Relaxed structures: Sn2Si3C4Ge

A uniaxial stress strained Sn2Si3C4Ge along [11-20]. Positive strain is tensile. Indices refer to the conventional cell of the ordered crystal (P3m1). The atoms and the rest of the lattice relaxed, so that the only stress is the imposed one.

Sn2Si3C4Ge (P3m1), relaxed in r2SCAN:
{"group": "P3m1", "cell": {"a": 3.419, "c": 14.328}, "sites": [["C", "1b", "1/3", "2/3", 0.5628], ["C", "1b", "1/3", "2/3", 0.9407], ["C", "1c", "2/3", "1/3", 0.1516], ["C", "1c", "2/3", "1/3", 0.7333], ["Ge", "1a", 0, 0, 0.3537], ["Si", "1a", 0, 0, 0.1886], ["Si", "1b", "1/3", "2/3", 0.4306], ["Si", "1c", "2/3", "1/3", 0.6032], ["Sn", "1b", "1/3", "2/3", 0.7893], ["Sn", "1c", "2/3", "1/3", 0.9963]]}

Sn2Si3C4Ge (P3m1), relaxed in PBEsol:
{"group": "P3m1", "cell": {"a": 3.406, "c": 14.325}, "sites": [["C", "1b", "1/3", "2/3", 0.5636], ["C", "1b", "1/3", "2/3", 0.9406], ["C", "1c", "2/3", "1/3", 0.1513], ["C", "1c", "2/3", "1/3", 0.7334], ["Ge", "1a", 0, 0, 0.3528], ["Si", "1a", 0, 0, 0.1876], ["Si", "1b", "1/3", "2/3", 0.4315], ["Si", "1c", "2/3", "1/3", 0.6031], ["Sn", "1b", "1/3", "2/3", 0.7896], ["Sn", "1c", "2/3", "1/3", 0.9964]]}

Sn2Si3C4Ge (P3m1), relaxed in HSE06:
{"group": "P3m1", "cell": {"a": 3.408, "c": 14.303}, "sites": [["C", "1b", "1/3", "2/3", 0.5636], ["C", "1b", "1/3", "2/3", 0.9406], ["C", "1c", "2/3", "1/3", 0.1506], ["C", "1c", "2/3", "1/3", 0.7339], ["Ge", "1a", 0, 0, 0.3534], ["Si", "1a", 0, 0, 0.1877], ["Si", "1b", "1/3", "2/3", 0.4315], ["Si", "1c", "2/3", "1/3", 0.6036], ["Sn", "1b", "1/3", "2/3", 0.7894], ["Sn", "1c", "2/3", "1/3", 0.9958]]}

Sn2Si3C4Ge (P3m1), -0.5% uniaxial strain along [11-20], relaxed in r2SCAN:
{"group": "Cm", "cell": {"a": 5.929, "b": 3.401, "c": 14.336, "beta": 90.04}, "sites": [["C", "2a", 0.1658, 0.5, 0.0593], ["C", "2a", 0.1672, 0.5, 0.4372], ["C", "2a", 0.3331, 0, 0.8484], ["C", "2a", 0.334, 0, 0.2668], ["Ge", "2a", 0.4998, 0.5, 0.6464], ["Si", "2a", 0.1673, 0.5, 0.5693], ["Si", "2a", 0.3337, 0, 0.3968], ["Si", "2a", 0.4997, 0.5, 0.8114], ["Sn", "2a", 0.1664, 0.5, 0.2106], ["Sn", "2a", 0.3332, 0, 0.0036]]}

Sn2Si3C4Ge (P3m1), -0.5% uniaxial strain along [11-20], relaxed in PBEsol:
{"group": "Cm", "cell": {"a": 5.908, "b": 3.389, "c": 14.335, "beta": 90.05}, "sites": [["C", "2a", 0.1657, 0.5, 0.0595], ["C", "2a", 0.1671, 0.5, 0.4364], ["C", "2a", 0.333, 0, 0.8487], ["C", "2a", 0.3341, 0, 0.2666], ["Ge", "2a", 0.4996, 0.5, 0.6473], ["Si", "2a", 0.1675, 0.5, 0.5684], ["Si", "2a", 0.3338, 0, 0.3968], ["Si", "2a", 0.4997, 0.5, 0.8124], ["Sn", "2a", 0.1664, 0.5, 0.2103], ["Sn", "2a", 0.3332, 0, 0.0036]]}

Sn2Si3C4Ge (P3m1), -0.5% uniaxial strain along [11-20], relaxed in HSE06:
{"group": "Cm", "cell": {"a": 5.909, "b": 3.391, "c": 14.312, "beta": 90.05}, "sites": [["C", "2a", 0.1657, 0.5, 0.0595], ["C", "2a", 0.1671, 0.5, 0.4364], ["C", "2a", 0.333, 0, 0.8494], ["C", "2a", 0.334, 0, 0.2662], ["Ge", "2a", 0.4998, 0.5, 0.6468], ["Si", "2a", 0.1674, 0.5, 0.5684], ["Si", "2a", 0.3338, 0, 0.3964], ["Si", "2a", 0.4997, 0.5, 0.8123], ["Sn", "2a", 0.1664, 0.5, 0.2105], ["Sn", "2a", 0.3331, 0, 0.0041]]}

Sn2Si3C4Ge (P3m1), +0.5% uniaxial strain along [11-20], relaxed in r2SCAN:
{"group": "Cm", "cell": {"a": 5.914, "b": 3.436, "c": 14.319, "beta": 90.04}, "sites": [["C", "2a", 0.1664, 0.5, 0.8484], ["C", "2a", 0.1673, 0.5, 0.2666], ["C", "2a", 0.3325, 0, 0.0592], ["C", "2a", 0.3338, 0, 0.4372], ["Ge", "2a", 0.4998, 0.5, 0.6462], ["Si", "2a", 0.167, 0.5, 0.3969], ["Si", "2a", 0.334, 0, 0.5695], ["Si", "2a", 0.4997, 0.5, 0.8115], ["Sn", "2a", 0.1665, 0.5, 0.0038], ["Sn", "2a", 0.333, 0, 0.2108]]}

Sn2Si3C4Ge (P3m1), +0.5% uniaxial strain along [11-20], relaxed in PBEsol:
{"group": "Cm", "cell": {"a": 5.891, "b": 3.423, "c": 14.315, "beta": 90.05}, "sites": [["C", "2a", 0.1664, 0.5, 0.8487], ["C", "2a", 0.1674, 0.5, 0.2665], ["C", "2a", 0.3324, 0, 0.0593], ["C", "2a", 0.3338, 0, 0.4364], ["Ge", "2a", 0.4997, 0.5, 0.647], ["Si", "2a", 0.1671, 0.5, 0.3969], ["Si", "2a", 0.334, 0, 0.5686], ["Si", "2a", 0.4997, 0.5, 0.8124], ["Sn", "2a", 0.1665, 0.5, 0.0037], ["Sn", "2a", 0.333, 0, 0.2105]]}

Sn2Si3C4Ge (P3m1), +0.5% uniaxial strain along [11-20], relaxed in HSE06:
{"group": "Cm", "cell": {"a": 5.894, "b": 3.425, "c": 14.292, "beta": 90.06}, "sites": [["C", "2a", 0.1663, 0.5, 0.8493], ["C", "2a", 0.1674, 0.5, 0.266], ["C", "2a", 0.3324, 0, 0.0593], ["C", "2a", 0.3339, 0, 0.4365], ["Ge", "2a", 0.4996, 0.5, 0.6464], ["Si", "2a", 0.1672, 0.5, 0.3965], ["Si", "2a", 0.3342, 0, 0.5687], ["Si", "2a", 0.4996, 0.5, 0.8122], ["Sn", "2a", 0.1664, 0.5, 0.0043], ["Sn", "2a", 0.333, 0, 0.2107]]}

Sn2Si3C4Ge (P3m1), +1% uniaxial strain along [11-20], relaxed in r2SCAN:
{"group": "Cm", "cell": {"a": 5.907, "b": 3.453, "c": 14.309, "beta": 90.09}, "sites": [["C", "2a", 0.1662, 0.5, 0.8484], ["C", "2a", 0.168, 0.5, 0.2665], ["C", "2a", 0.3315, 0, 0.0591], ["C", "2a", 0.3343, 0, 0.4373], ["Ge", "2a", 0.4995, 0.5, 0.6461], ["Si", "2a", 0.1674, 0.5, 0.3969], ["Si", "2a", 0.3347, 0, 0.5696], ["Si", "2a", 0.4993, 0.5, 0.8114], ["Sn", "2a", 0.1663, 0.5, 0.0039], ["Sn", "2a", 0.3327, 0, 0.2108]]}

Sn2Si3C4Ge (P3m1), +1% uniaxial strain along [11-20], relaxed in PBEsol:
{"group": "Cm", "cell": {"a": 5.883, "b": 3.44, "c": 14.305, "beta": 90.09}, "sites": [["C", "2a", 0.1661, 0.5, 0.8487], ["C", "2a", 0.1681, 0.5, 0.2664], ["C", "2a", 0.3315, 0, 0.0592], ["C", "2a", 0.3342, 0, 0.4364], ["Ge", "2a", 0.4994, 0.5, 0.6469], ["Si", "2a", 0.1675, 0.5, 0.3969], ["Si", "2a", 0.3346, 0, 0.5687], ["Si", "2a", 0.4995, 0.5, 0.8124], ["Sn", "2a", 0.1663, 0.5, 0.0038], ["Sn", "2a", 0.3328, 0, 0.2106]]}

Sn2Si3C4Ge (P3m1), +1% uniaxial strain along [11-20], relaxed in HSE06:
{"group": "Cm", "cell": {"a": 5.886, "b": 3.442, "c": 14.279, "beta": 90.12}, "sites": [["C", "2a", 0.1659, 0.5, 0.8493], ["C", "2a", 0.1682, 0.5, 0.2659], ["C", "2a", 0.3314, 0, 0.0592], ["C", "2a", 0.3344, 0, 0.4366], ["Ge", "2a", 0.4991, 0.5, 0.6462], ["Si", "2a", 0.1677, 0.5, 0.3966], ["Si", "2a", 0.3353, 0, 0.5691], ["Si", "2a", 0.4991, 0.5, 0.812], ["Sn", "2a", 0.1661, 0.5, 0.0043], ["Sn", "2a", 0.3328, 0, 0.2108]]}

Sn2Si3C4Ge (P3m1), +1% uniaxial strain along [11-20], other dimensions held, relaxed in r2SCAN:
{"group": "Cm", "cell": {"a": 5.921, "b": 3.453, "c": 14.328, "beta": 90.0}, "sites": [["C", "2a", 0.1663, 0.5, 0.1515], ["C", "2a", 0.1678, 0.5, 0.7334], ["C", "2a", 0.3319, 0, 0.9409], ["C", "2a", 0.3341, 0, 0.5627], ["Ge", "2a", 0.4994, 0.5, 0.354], ["Si", "2a", 0.1672, 0.5, 0.6032], ["Si", "2a", 0.3343, 0, 0.4304], ["Si", "2a", 0.4995, 0.5, 0.1886], ["Sn", "2a", 0.1665, 0.5, 0.9961], ["Sn", "2a", 0.333, 0, 0.7891]]}

Sn2Si3C4Ge (P3m1), +1% uniaxial strain along [11-20], other dimensions held, relaxed in PBEsol:
{"group": "Cm", "cell": {"a": 5.899, "b": 3.44, "c": 14.325, "beta": 90.0}, "sites": [["C", "2a", 0.1663, 0.5, 0.1513], ["C", "2a", 0.1679, 0.5, 0.7336], ["C", "2a", 0.3319, 0, 0.9408], ["C", "2a", 0.3339, 0, 0.5635], ["Ge", "2a", 0.4993, 0.5, 0.3532], ["Si", "2a", 0.1672, 0.5, 0.6031], ["Si", "2a", 0.3343, 0, 0.4312], ["Si", "2a", 0.4996, 0.5, 0.1877], ["Sn", "2a", 0.1666, 0.5, 0.9961], ["Sn", "2a", 0.3331, 0, 0.7894]]}

Sn2Si3C4Ge (P3m1), +1% uniaxial strain along [11-20], other dimensions held, relaxed in HSE06:
{"group": "Cm", "cell": {"a": 5.902, "b": 3.442, "c": 14.303, "beta": 90.0}, "sites": [["C", "2a", 0.1661, 0.5, 0.1506], ["C", "2a", 0.1679, 0.5, 0.7341], ["C", "2a", 0.3318, 0, 0.9407], ["C", "2a", 0.3341, 0, 0.5634], ["Ge", "2a", 0.499, 0.5, 0.3539], ["Si", "2a", 0.1674, 0.5, 0.6035], ["Si", "2a", 0.3348, 0, 0.431], ["Si", "2a", 0.4994, 0.5, 0.188], ["Sn", "2a", 0.1664, 0.5, 0.9956], ["Sn", "2a", 0.3331, 0, 0.7892]]}
